Relaxed structures: Co2AgAl

Films of Co2AgAl with (11-20) faces were cut to different thicknesses. Each has the bulk's composition, and bare surfaces. The in-plane lattice was held at the bulk's, and all atoms relaxed.

Co2AgAl (P-6m2), spin-polarized, relaxed in r2SCAN:
{"group": "P-6m2", "cell": {"a": 2.708, "c": 8.404}, "sites": [["Ag", "1e", "2/3", "1/3", 0], ["Al", "1b", 0, 0, 0.5], ["Co", "2h", "1/3", "2/3", 0.2677]]}

The (11-20) surface of Co2AgAl (P-6m2), 4.0 Å film, spin-polarized, relaxed in r2SCAN:
12
Lattice="8.4037 0 0 0 4.6902 0 0 0 15.6706" pbc="T T F"
Al 4.202 0.828 6.384
Ag 0 2.317 6.385
Co 2.302 3.941 6.705
Co 6.101 3.941 6.705
Co 2.206 1.529 7.835
Co 6.198 1.529 7.835
Al 4.202 3.06 7.835
Ag 0 4.659 7.835
Co 2.302 3.941 8.966
Co 6.101 3.941 8.966
Al 4.202 0.828 9.287
Ag 0 2.317 9.286

The (11-20) surface of Co2AgAl (P-6m2), 4.0 Å film, spin-polarized, relaxed in PBEsol:
12
Lattice="8.2228 0 0 0 4.6299 0 0 0 15.6706" pbc="T T F"
Al 4.111 0.745 6.447
Ag 0 2.353 6.403
Co 2.192 3.878 6.74
Co 6.03 3.878 6.74
Ag 0 0.075 7.835
Co 2.229 1.508 7.835
Co 5.994 1.508 7.835
Al 4.111 2.98 7.835
Co 2.192 3.878 8.931
Co 6.03 3.878 8.931
Al 4.111 0.745 9.224
Ag 0 2.353 9.268

The (11-20) surface of Co2AgAl (P-6m2), 5.3 Å film, spin-polarized, relaxed in r2SCAN:
16
Lattice="8.4037 0 0 0 4.6902 0 0 0 17.0058" pbc="T T F"
Ag 0 2.477 6.341
Al 4.202 0.661 6.411
Co 2.224 3.917 6.934
Co 6.18 3.917 6.934
Co 2.258 1.546 7.716
Co 6.145 1.546 7.716
Ag 0 0.17 7.792
Al 4.202 2.963 7.832
Al 4.202 0.618 9.174
Ag 0 2.515 9.214
Co 2.258 3.891 9.289
Co 6.145 3.891 9.289
Co 2.224 1.572 10.072
Co 6.18 1.572 10.072
Al 4.202 3.006 10.594
Ag 0 0.132 10.665

The (11-20) surface of Co2AgAl (P-6m2), 5.3 Å film, spin-polarized, relaxed in PBEsol:
16
Lattice="8.2228 0 0 0 4.6299 0 0 0 17.0058" pbc="T T F"
Al 4.111 0.695 6.377
Ag 0 2.417 6.366
Co 2.199 3.879 6.931
Co 6.023 3.879 6.931
Co 2.215 1.516 7.727
Co 6.008 1.516 7.727
Ag 0 0.13 7.808
Al 4.111 2.943 7.851
Al 4.111 0.628 9.154
Ag 0 2.445 9.198
Co 2.215 3.831 9.279
Co 6.008 3.831 9.279
Co 2.199 1.564 10.075
Co 6.023 1.564 10.075
Ag 0 0.103 10.64
Al 4.111 3.01 10.629

The (11-20) surface of Co2AgAl (P-6m2), 6.7 Å film, spin-polarized, relaxed in r2SCAN:
20
Lattice="8.4037 0 0 0 4.6902 0 0 0 18.3411" pbc="T T F"
Ag 0 2.4 6.298
Al 4.202 0.72 6.389
Co 2.229 3.946 6.855
Co 6.175 3.946 6.855
Ag 0 0.088 7.746
Co 2.236 1.576 7.833
Co 6.168 1.576 7.833
Al 4.202 3.013 7.781
Al 4.202 0.683 9.171
Ag 0 2.421 9.171
Co 2.284 3.851 9.171
Co 6.12 3.851 9.171
Co 2.236 1.576 10.508
Co 6.168 1.576 10.508
Ag 0 0.088 10.595
Al 4.202 3.013 10.56
Co 2.229 3.946 11.486
Co 6.175 3.946 11.486
Al 4.202 0.72 11.952
Ag 0 2.4 12.043

The (11-20) surface of Co2AgAl (P-6m2), 6.7 Å film, spin-polarized, relaxed in PBEsol:
20
Lattice="8.2228 0 0 0 4.6299 0 0 0 18.3411" pbc="T T F"
Al 4.111 0.709 6.447
Ag 0 2.387 6.355
Co 2.18 3.881 6.887
Co 6.043 3.881 6.887
Ag 0 0.108 7.765
Co 2.231 1.52 7.85
Co 5.992 1.52 7.85
Al 4.111 2.971 7.785
Al 4.111 0.704 9.171
Ag 0 2.398 9.171
Co 2.226 3.849 9.171
Co 5.997 3.849 9.171
Co 2.231 1.52 10.491
Co 5.992 1.52 10.491
Ag 0 0.108 10.576
Al 4.111 2.971 10.556
Co 2.18 3.881 11.455
Co 6.043 3.881 11.455
Al 4.111 0.709 11.894
Ag 0 2.387 11.986

The (11-20) surface of Co2AgAl (P-6m2), 8.0 Å film, spin-polarized, relaxed in r2SCAN:
24
Lattice="8.4037 0 0 0 4.6902 0 0 0 19.6764" pbc="T T F"
Ag 0 2.515 6.288
Al 4.202 0.66 6.415
Co 2.218 3.961 7
Co 6.186 3.961 7
Ag 0 0.191 7.725
Al 4.202 2.965 7.802
Co 2.256 1.586 7.858
Co 6.147 1.586 7.858
Al 4.202 0.595 9.1
Ag 0 2.487 9.11
Co 2.245 3.817 9.379
Co 6.159 3.817 9.379
Co 2.245 1.472 10.297
Co 6.159 1.472 10.297
Ag 0 0.142 10.567
Al 4.202 2.94 10.576
Co 2.256 3.931 11.818
Co 6.147 3.931 11.818
Al 4.202 0.62 11.875
Ag 0 2.536 11.952
Co 2.218 1.616 12.677
Co 6.186 1.616 12.677
Al 4.202 3.005 13.262
Ag 0 0.17 13.388

The (11-20) surface of Co2AgAl (P-6m2), 8.0 Å film, spin-polarized, relaxed in PBEsol:
24
Lattice="8.2228 0 0 0 4.6299 0 0 0 19.6764" pbc="T T F"
Ag 0 2.401 6.343
Al 4.111 0.702 6.425
Co 2.19 3.89 6.947
Co 6.033 3.89 6.947
Ag 0 0.113 7.758
Al 4.111 2.962 7.815
Co 2.224 1.523 7.864
Co 5.999 1.523 7.864
Al 4.111 0.68 9.139
Ag 0 2.4 9.128
Co 2.221 3.848 9.265
Co 6.002 3.848 9.265
Co 2.221 1.533 10.411
Co 6.002 1.533 10.411
Ag 0 0.085 10.549
Al 4.111 2.994 10.537
Co 2.224 3.838 11.812
Co 5.999 3.838 11.812
Al 4.111 0.647 11.862
Ag 0 2.428 11.919
Co 2.19 1.575 12.729
Co 6.033 1.575 12.729
Ag 0 0.086 13.333
Al 4.111 3.017 13.252
